Relaxed structures: MgAgCu

In MgAgCu, one Cu atom in 8 was replaced by Fe, Zn or Au. All runs used one cell of 24 atoms, in which the atoms and the lattice relaxed.

MgAgCu (P4/nmm), relaxed in PBEsol (doubtful: the k-mesh, or the interpolation on it, may be too coarse):
{"group": "P4/nmm", "origin": 2, "cell": {"a": 3.05, "c": 10.011}, "sites": [["Ag", "2c", 0.25, 0.25, 0.5938], ["Cu", "2c", 0.25, 0.25, 0.9407], ["Mg", "2c", 0.25, 0.25, 0.2218]]}

Fe substituting for Cu in MgAgCu (P4/nmm), 1 in 8, spin-polarized, relaxed in PBEsol (doubtful: the k-mesh, or the interpolation on it, may be too coarse):
{"group": "I4mm", "cell": {"a": 6.085, "c": 20.134}, "sites": [["Ag", "2a", 0, 0, 0.2988], ["Ag", "2a", 0, 0, 0.7959], ["Ag", "4b", 0, 0.5, 0.2963], ["Ag", "8c", 0.2484, 0.2484, 0.2033], ["Cu", "2a", 0, 0, 0.9722], ["Cu", "4b", 0, 0.5, 0.4699], ["Cu", "8c", 0.247, 0.247, 0.5295], ["Fe", "2a", 0, 0, 0.4704], ["Mg", "2a", 0, 0, 0.1108], ["Mg", "2a", 0, 0, 0.6123], ["Mg", "4b", 0, 0.5, 0.1104], ["Mg", "8c", 0.2489, 0.2489, 0.8888]]}

Zn substituting for Cu in MgAgCu (P4/nmm), 1 in 8, relaxed in PBEsol (doubtful: the k-mesh, or the interpolation on it, may be too coarse):
{"group": "I4mm", "cell": {"a": 6.15, "c": 19.84}, "sites": [["Ag", "2a", 0, 0, 0.2973], ["Ag", "2a", 0, 0, 0.795], ["Ag", "4b", 0, 0.5, 0.2964], ["Ag", "8c", 0.2483, 0.2483, 0.2032], ["Cu", "2a", 0, 0, 0.9697], ["Cu", "4b", 0, 0.5, 0.4701], ["Cu", "8c", 0.2466, 0.2466, 0.0301], ["Mg", "2a", 0, 0, 0.1114], ["Mg", "2a", 0, 0, 0.6138], ["Mg", "4b", 0, 0.5, 0.111], ["Mg", "8c", 0.2472, 0.2472, 0.8877], ["Zn", "2a", 0, 0, 0.4736]]}

Au substituting for Cu in MgAgCu (P4/nmm), 1 in 8, relaxed in PBEsol (doubtful: the k-mesh, or the interpolation on it, may be too coarse):
{"group": "I4mm", "cell": {"a": 6.406, "c": 18.35}, "sites": [["Ag", "2a", 0, 0, 0.2939], ["Ag", "2a", 0, 0, 0.7968], ["Ag", "4b", 0, 0.5, 0.296], ["Ag", "8c", 0.2469, 0.2469, 0.7035], ["Au", "2a", 0, 0, 0.4665], ["Cu", "2a", 0, 0, 0.9656], ["Cu", "4b", 0, 0.5, 0.4694], ["Cu", "8c", 0.2364, 0.2364, 0.0331], ["Mg", "2a", 0, 0, 0.1184], ["Mg", "2a", 0, 0, 0.613], ["Mg", "4b", 0, 0.5, 0.1149], ["Mg", "8c", 0.2482, 0.2482, 0.8847]]}
